Relaxed structures: InGaO3

In InGaO3, one Ga atom in 6 was replaced by Be, B or Re. All runs used one cell of 30 atoms, in which the atoms and the lattice relaxed.

Be substituting for Ga in InGaO3 (P63/mmc), 1 in 6, spin-polarized, relaxed in PBEsol (VASP):
{"group": "P31m", "cell": {"a": 5.695, "c": 12.158}, "sites": [["Be", "1a", 0, 0, 0.2737], ["Ga", "2b", "1/3", "2/3", 0.2485], ["Ga", "3c", 0, 0.3345, 0.7488], ["In", "3c", 0, 0.6676, 0.0006], ["In", "3c", 0, 0.668, 0.4977], ["O", "1a", 0, 0, 0.0808], ["O", "1a", 0, 0, 0.4121], ["O", "2b", "1/3", "2/3", 0.0892], ["O", "2b", "1/3", "2/3", 0.4089], ["O", "3c", 0, 0.336, 0.5864], ["O", "3c", 0, 0.3377, 0.9109], ["O", "3c", 0, 0.6682, 0.7484], ["O", "3c", 0, 0.6958, 0.2499]]}

B substituting for Ga in InGaO3 (P63/mmc), 1 in 6, relaxed in PBEsol (VASP):
{"group": "P31m", "cell": {"a": 5.663, "c": 12.198}, "sites": [["B", "1a", 0, 0, 0.2858], ["Ga", "2b", "1/3", "2/3", 0.2512], ["Ga", "3c", 0, 0.3363, 0.7508], ["In", "3c", 0, 0.6661, 0.4992], ["In", "3c", 0, 0.6705, 0.0019], ["O", "1a", 0, 0, 0.0728], ["O", "1a", 0, 0, 0.4113], ["O", "2b", "1/3", "2/3", 0.0967], ["O", "2b", "1/3", "2/3", 0.4075], ["O", "3c", 0, 0.3349, 0.5855], ["O", "3c", 0, 0.3478, 0.9104], ["O", "3c", 0, 0.6706, 0.7452], ["O", "3c", 0, 0.7343, 0.2559]]}

Re substituting for Ga in InGaO3 (P63/mmc), 1 in 6, spin-polarized, relaxed in PBEsol (VASP):
{"group": "Amm2", "cell": {"a": 12.112, "b": 10.171, "c": 5.742}, "sites": [["Ga", "2b", 0.5, 0, 0.9971], ["Ga", "4d", 0, 0.1547, 0.8481], ["Ga", "4e", 0.5, 0.1657, 0.4972], ["In", "4c", 0.2503, 0, 0.6691], ["In", "8f", 0.254, 0.1688, 0.165], ["O", "2a", 0, 0, 0.6553], ["O", "2b", 0.5, 0, 0.6603], ["O", "4c", 0.1657, 0, 0.3208], ["O", "4c", 0.3399, 0, 0.0023], ["O", "4d", 0, 0.1854, 0.1831], ["O", "4e", 0.5, 0.1686, 0.1619], ["O", "8f", 0.1649, 0.1639, 0.8372], ["O", "8f", 0.3373, 0.1645, 0.5005], ["Re", "2a", 0, 0, 0.2923]]}

Re substituting for Ga in InGaO3 (P63/mmc), 1 in 6, spin-polarized, relaxed in r2SCAN (VASP):
{"group": "Amm2", "cell": {"a": 12.103, "b": 10.169, "c": 5.767}, "sites": [["Ga", "2b", 0.5, 0, 0.9976], ["Ga", "4d", 0, 0.1586, 0.8428], ["Ga", "4e", 0.5, 0.1657, 0.4979], ["In", "4c", 0.2502, 0, 0.6696], ["In", "8f", 0.2543, 0.1688, 0.1652], ["O", "2a", 0, 0, 0.674], ["O", "2b", 0.5, 0, 0.6618], ["O", "4c", 0.1671, 0, 0.3232], ["O", "4c", 0.3398, 0, 0.0017], ["O", "4d", 0, 0.1853, 0.172], ["O", "4e", 0.5, 0.1683, 0.1628], ["O", "8f", 0.1657, 0.1649, 0.8372], ["O", "8f", 0.3378, 0.1645, 0.5004], ["Re", "2a", 0, 0, 0.2963]]}
